Computed properties of NbNiPt2 (Pmmn)

NbNiPt2 was derived from NbNiCu2 (Pmmn) by replacing Cu by Pt.

Method
Our DFT code relaxed the cell in r2SCAN, with our DFT code's soft PAW datasets, plane waves to 500 eV, Gaussian smearing of 0.1 eV. A copy was also relaxed with PBEsol (our DFT code).

Computing times, on virtual CPUs of a shared AMD EPYC server
Method | k-points | One run
r2SCAN (our DFT code) | 8×7×8 | 77 s on 1 CPU
PBEsol (our DFT code) | 8×7×8 | 44 s on 1 CPU
r2SCAN+rVV10 (VASP) | 8×7×8 | not given
HSE06 (our DFT code) | 7×6×7 | 59 s on 6 CPUs
HSEsol (our DFT code) | 7×6×7 | 56 s on 6 CPUs
One run is the wall time to compute the 8-atom cell from scratch, at fixed geometry with those k-points, plus any analysis of its bands, orbitals and charges, which differs between methods.

The properties listed below are for a state with no moment on Ni. The resistivity is only the part that phonons cause in a perfect, ordered crystal, by the Boltzmann equation with harmonic phonons and no thermal expansion. In tests, half of 74 compounds measured 1.1 to 2 times r2SCAN's value, or 1.2 to 2.1 times PBEsol's, in part from their defects. A quarter measured more, carbides often several times as much, and a few about a third less than was computed. Spin-orbit coupling is left out, and can matter with Pt: in tests with Ta, W, Re, Ir and Pt, leaving it out put the resistivity 4 to 36% low. The mean over directions is the inverse of the mean conductivity, and is near a polycrystal's value.

Structure
The crystal is orthorhombic (Pmmn). Its primitive cell in JSON:
{"lattice_angstrom": [[4.4416, 0.0, 0.0], [0.0, 5.4366, 0.0], [0.0, 0.0, 4.8115]], "species": ["Ni", "Ni", "Pt", "Pt", "Pt", "Pt", "Nb", "Nb"], "fractional": [[0.5, 0.0, 0.168], [0.0, 0.5, 0.832], [0.5, 0.7489, 0.6743], [0.0, 0.7511, 0.3257], [0.5, 0.2511, 0.6743], [0.0, 0.2489, 0.3257], [0.5, 0.5, 0.1522], [0.0, 0.0, 0.8478]]}

Properties
Property | r2SCAN | PBEsol
Formation energy (eV/atom) | −0.652 | −0.642
Volume per atom (Å³) | 14.52 | 14.29
Resistivity from phonons at 300 K (mean over directions), in μΩ cm | 19.4 | 17.8
Bulk modulus (GPa) | n/a | 267

It has no band gap in r2SCAN, and the states at the Fermi level are mainly Ni d, Nb d and Pt d. It has none in HSE06 or HSEsol either. The machine-learned potential SevenNet-0 has no result, as it relaxes the crystal to another structure.

Stability
At 0 K, r2SCAN finds no imaginary vibration in a supercell of 144 atoms.